Crystal record: Hf2CoMg (F-43m)

Hf2CoMg was modelled from Mn2CoZn (F-43m) by replacing Zn by Mg, then replacing Mn by Hf.

The geometry is from PBEsol (VASP, 500 eV cutoff) under symmetry constraints. Single-point runs followed with the hybrid HSE06 (VASP). Values from the machine-learned potential PET-OMat-S follow a separate relaxation.

Computing times, on virtual CPUs of a shared Intel Xeon server
Method | k-points | One run
PBEsol (VASP) | 10×10×10 | not given
r2SCAN (Quantum ESPRESSO) | 10×10×10 | 20 min on 16 CPUs
HSE06 (VASP) | 8×8×8 | not given
PET-OMat-S | n/a | under 1 s on 1 CPU
PBEsol+DMFT (w2dynamics) | 16×16×16 | not given
One run is the wall time to compute the 4-atom cell from scratch, at fixed geometry with those k-points, plus any analysis of its bands, orbitals and charges, which differs between methods. HSE06 (VASP) takes its exact exchange from every second k-point along each axis. DMFT's k-points and times are for primitive cells, which can have fewer atoms, and one run covers its bands and all the iterations of its loop.

A machine-learned potential finds that this structure, once disturbed, distorts and gains at least 312 meV per atom. HSE06 tends to make a metal's bands too wide and its moments too large, so a GGA is often nearer to measurement. The density of states is a broadened average over interpolated bands, and can be 20% or more from the value at the Fermi level itself. Bulk Hf2CoMg was computed with parallel spins. At its relaxed geometry under PBEsol, the lower of two antiparallel starts ends about 25 meV per magnetic atom higher, and no other order was tried.

The crystal is cubic (F-43m). Its primitive cell in extended XYZ format, in Å:
4
Lattice="0 3.2642 3.2642 3.2642 0 3.2642 3.2642 3.2642 0" pbc="T T T"
Hf 0 0 0
Hf 4.896 4.896 4.896
Co 3.264 3.264 3.264
Mg 1.632 1.632 1.632

Property | Method and value
Formation energy (eV/atom) | PBEsol gives 0.299, PET-OMat-S gives 0.298
Spin moment per atom (μB) | PBEsol gives 0.24, HSE06 gives 0.25
Volume per atom (Å³) | PBEsol gives 17.39, PET-OMat-S gives 17.96
Density of states at E_F (states/eV per atom) | PBEsol gives 1.06, HSE06 gives 0.26

It has no band gap in PBEsol, and the states at the Fermi level are mainly Hf d and Co d. It has none in HSE06 either. LDA in the program Quantum ESPRESSO disagrees on the spin moment per atom, giving 0.00 μB. Local-orbital LDA in the program SIESTA disagrees on the density of states at E_F, giving 1.33 states/eV per atom. Dynamical mean-field theory (PBEsol+DMFT in w2dynamics; U = 7.3 eV and J = 0.88 eV on Co d) describes the paramagnet at 600 K. Such results depend on U and J. The paramagnet is a Fermi liquid. It has a mass enhancement of 1.2 and no large unscreened d moment.

At 0 K, BEEF-vdW in the program VASP finds it unstable against strain. In PBEsol it is unstable against its elements.